Relaxed structures: Ni8GeSi3

A uniaxial stress strained Ni8GeSi3 along [001]. Positive strain is tensile. Indices refer to the conventional cell of the ordered crystal (Pm). The atoms and the rest of the lattice relaxed, so that the only stress is the imposed one.

Ni8GeSi3 (Pm), -1.2% uniaxial strain along [001], relaxed in PBE (VASP):
{"group": "Pm", "cell": {"a": 5.125, "b": 3.755, "c": 7.036, "beta": 90.3}, "sites": [["Ge", "1a", 0.7831, 0, 0.8857], ["Ni", "1a", 0.3247, 0, 0.9416], ["Ni", "1a", 0.4613, 0, 0.2998], ["Ni", "1a", 0.8357, 0, 0.5556], ["Ni", "1a", 0.9639, 0, 0.207], ["Ni", "1b", 0.049, 0.5, 0.7938], ["Ni", "1b", 0.1684, 0.5, 0.4377], ["Ni", "1b", 0.5377, 0.5, 0.6965], ["Ni", "1b", 0.6598, 0.5, 0.067], ["Si", "1a", 0.2824, 0, 0.6138], ["Si", "1b", 0.2147, 0.5, 0.1148], ["Si", "1b", 0.7193, 0.5, 0.3868]]}

Ni8GeSi3 (Pm), -2.4% uniaxial strain along [001], relaxed in PBE (VASP):
{"group": "Pm", "cell": {"a": 5.174, "b": 3.759, "c": 6.95, "beta": 90.3}, "sites": [["Ge", "1a", 0.7802, 0, 0.8862], ["Ni", "1a", 0.326, 0, 0.941], ["Ni", "1a", 0.4632, 0, 0.3012], ["Ni", "1a", 0.8371, 0, 0.556], ["Ni", "1a", 0.9663, 0, 0.2058], ["Ni", "1b", 0.0469, 0.5, 0.7954], ["Ni", "1b", 0.167, 0.5, 0.4373], ["Ni", "1b", 0.5352, 0.5, 0.6953], ["Ni", "1b", 0.6584, 0.5, 0.0671], ["Si", "1a", 0.279, 0, 0.6132], ["Si", "1b", 0.2181, 0.5, 0.1142], ["Si", "1b", 0.7227, 0.5, 0.3873]]}

Ni8GeSi3 (Pm), -3.6% uniaxial strain along [001], relaxed in PBE (VASP):
{"group": "Pm", "cell": {"a": 5.223, "b": 3.765, "c": 6.865, "beta": 90.29}, "sites": [["Ge", "1a", 0.7772, 0, 0.8868], ["Ni", "1a", 0.3273, 0, 0.9405], ["Ni", "1a", 0.4652, 0, 0.3027], ["Ni", "1a", 0.8383, 0, 0.5561], ["Ni", "1a", 0.9689, 0, 0.2046], ["Ni", "1b", 0.0446, 0.5, 0.7969], ["Ni", "1b", 0.1656, 0.5, 0.4371], ["Ni", "1b", 0.5326, 0.5, 0.6942], ["Ni", "1b", 0.6571, 0.5, 0.0671], ["Si", "1a", 0.2755, 0, 0.6126], ["Si", "1b", 0.2216, 0.5, 0.1136], ["Si", "1b", 0.7262, 0.5, 0.3878]]}

Ni8GeSi3 (Pm), -3.6% uniaxial strain along [001], relaxed in PBEsol (Quantum ESPRESSO) (doubtful):
{"group": "Pm", "cell": {"a": 5.041, "b": 3.757, "c": 6.798, "beta": 90.21}, "sites": [["Ge", "1a", 0.7845, 0, 0.8906], ["Ni", "1a", 0.322, 0, 0.9388], ["Ni", "1a", 0.466, 0, 0.2943], ["Ni", "1a", 0.8315, 0, 0.5577], ["Ni", "1a", 0.9689, 0, 0.2111], ["Ni", "1b", 0.0417, 0.5, 0.7902], ["Ni", "1b", 0.1723, 0.5, 0.4363], ["Ni", "1b", 0.533, 0.5, 0.7032], ["Ni", "1b", 0.6644, 0.5, 0.0677], ["Si", "1a", 0.2844, 0, 0.6085], ["Si", "1b", 0.214, 0.5, 0.1097], ["Si", "1b", 0.7174, 0.5, 0.3918]]}

Ni8GeSi3 (Pm), -3.6% uniaxial strain along [001], other dimensions held, relaxed in PBE (VASP):
{"group": "Pm", "cell": {"a": 5.078, "b": 3.751, "c": 6.865, "beta": 90.29}, "sites": [["Ge", "1a", 0.7838, 0, 0.8887], ["Ni", "1a", 0.3233, 0, 0.9399], ["Ni", "1a", 0.4639, 0, 0.2968], ["Ni", "1a", 0.834, 0, 0.5569], ["Ni", "1a", 0.9667, 0, 0.2094], ["Ni", "1b", 0.045, 0.5, 0.7916], ["Ni", "1b", 0.1705, 0.5, 0.4367], ["Ni", "1b", 0.5352, 0.5, 0.7004], ["Ni", "1b", 0.6615, 0.5, 0.0676], ["Si", "1a", 0.2837, 0, 0.6106], ["Si", "1b", 0.2139, 0.5, 0.1116], ["Si", "1b", 0.7185, 0.5, 0.3899]]}
